Relaxed structures: Sc4C3

In Sc4C3, one Sc atom in 16 was replaced by Nb, La or Ta. All runs used one cell of 28 atoms, in which the atoms and the lattice relaxed.

Sc4C3 (I-43d), relaxed in r2SCAN (VASP):
{"group": "I-43d", "cell": {"a": 7.219}, "sites": [["C", "12a", 0, 0.25, 0.375], ["Sc", "16c", 0.0491, 0.0491, 0.0491]]}

Nb substituting for Sc in Sc4C3 (I-43d), 1 in 16, relaxed in r2SCAN (VASP):
{"group": "R3", "cell": {"a": 10.177, "c": 12.447}, "sites": [["C", "9b", 0.0415, 0.8304, 0.2089], ["C", "9b", 0.0446, 0.2051, 0.9554], ["C", "9b", 0.045, 0.2096, 0.4566], ["C", "9b", 0.0476, 0.8492, 0.7082], ["Nb", "3a", 0, 0, 0.7999], ["Sc", "3a", 0, 0, 0.05], ["Sc", "3a", 0, 0, 0.2989], ["Sc", "3a", 0, 0, 0.5498], ["Sc", "9b", 0.1316, 0.7642, 0.5678], ["Sc", "9b", 0.1322, 0.3661, 0.8178], ["Sc", "9b", 0.137, 0.372, 0.3185], ["Sc", "9b", 0.1381, 0.7686, 0.0673]]}

Nb substituting for Sc in Sc4C3 (I-43d), 1 in 16, relaxed in PBEsol (Quantum ESPRESSO):
{"group": "R3", "cell": {"a": 10.06, "c": 12.279}, "sites": [["C", "9b", 0.0412, 0.8304, 0.209], ["C", "9b", 0.0443, 0.2093, 0.4567], ["C", "9b", 0.0449, 0.2037, 0.9545], ["C", "9b", 0.0468, 0.8477, 0.7085], ["Nb", "3a", 0, 0, 0.8033], ["Sc", "3a", 0, 0, 0.0529], ["Sc", "3a", 0, 0, 0.3015], ["Sc", "3a", 0, 0, 0.552], ["Sc", "9b", 0.1302, 0.7618, 0.5671], ["Sc", "9b", 0.1311, 0.3671, 0.817], ["Sc", "9b", 0.1358, 0.3729, 0.3177], ["Sc", "9b", 0.1363, 0.7662, 0.0664]]}

La substituting for Sc in Sc4C3 (I-43d), 1 in 16, relaxed in r2SCAN (VASP):
{"group": "R3", "cell": {"a": 10.385, "c": 12.625}, "sites": [["C", "9b", 0.0342, 0.8065, 0.7111], ["C", "9b", 0.0381, 0.2046, 0.4591], ["C", "9b", 0.0382, 0.2144, 0.9622], ["C", "9b", 0.0453, 0.8437, 0.2052], ["La", "3a", 0, 0, 0.8021], ["Sc", "3a", 0, 0, 0.0513], ["Sc", "3a", 0, 0, 0.2992], ["Sc", "3a", 0, 0, 0.5421], ["Sc", "9b", 0.1291, 0.3534, 0.3152], ["Sc", "9b", 0.1313, 0.7704, 0.0669], ["Sc", "9b", 0.1348, 0.7756, 0.5661], ["Sc", "9b", 0.1398, 0.3723, 0.816]]}

La substituting for Sc in Sc4C3 (I-43d), 1 in 16, relaxed in PBEsol (Quantum ESPRESSO):
{"group": "R3", "cell": {"a": 10.245, "c": 12.484}, "sites": [["C", "9b", 0.0351, 0.8073, 0.7106], ["C", "9b", 0.0383, 0.2154, 0.9628], ["C", "9b", 0.0388, 0.2049, 0.459], ["C", "9b", 0.0454, 0.8435, 0.2053], ["La", "3a", 0, 0, 0.804], ["Sc", "3a", 0, 0, 0.053], ["Sc", "3a", 0, 0, 0.3012], ["Sc", "3a", 0, 0, 0.545], ["Sc", "9b", 0.1276, 0.3554, 0.3145], ["Sc", "9b", 0.13, 0.767, 0.0665], ["Sc", "9b", 0.1339, 0.7724, 0.5651], ["Sc", "9b", 0.1379, 0.3737, 0.8152]]}

Ta substituting for Sc in Sc4C3 (I-43d), 1 in 16, relaxed in r2SCAN (VASP):
{"group": "R3", "cell": {"a": 10.181, "c": 12.43}, "sites": [["C", "9b", 0.0411, 0.8298, 0.2091], ["C", "9b", 0.0446, 0.2097, 0.4566], ["C", "9b", 0.0449, 0.2032, 0.9542], ["C", "9b", 0.0476, 0.8505, 0.7088], ["Sc", "3a", 0, 0, 0.0506], ["Sc", "3a", 0, 0, 0.2991], ["Sc", "3a", 0, 0, 0.5497], ["Sc", "9b", 0.131, 0.7643, 0.5681], ["Sc", "9b", 0.1321, 0.3656, 0.8179], ["Sc", "9b", 0.1374, 0.3723, 0.3184], ["Sc", "9b", 0.1383, 0.7691, 0.067], ["Ta", "3a", 0, 0, 0.8004]]}

Ta substituting for Sc in Sc4C3 (I-43d), 1 in 16, relaxed in PBEsol (Quantum ESPRESSO):
{"group": "R3", "cell": {"a": 10.064, "c": 12.264}, "sites": [["C", "9b", 0.0409, 0.8299, 0.2092], ["C", "9b", 0.0439, 0.2094, 0.4566], ["C", "9b", 0.0454, 0.2015, 0.9531], ["C", "9b", 0.0468, 0.8487, 0.709], ["Sc", "3a", 0, 0, 0.0536], ["Sc", "3a", 0, 0, 0.3018], ["Sc", "3a", 0, 0, 0.552], ["Sc", "9b", 0.1295, 0.762, 0.5675], ["Sc", "9b", 0.1309, 0.3666, 0.8171], ["Sc", "9b", 0.1363, 0.3731, 0.3177], ["Sc", "9b", 0.1365, 0.7667, 0.066], ["Ta", "3a", 0, 0, 0.8042]]}
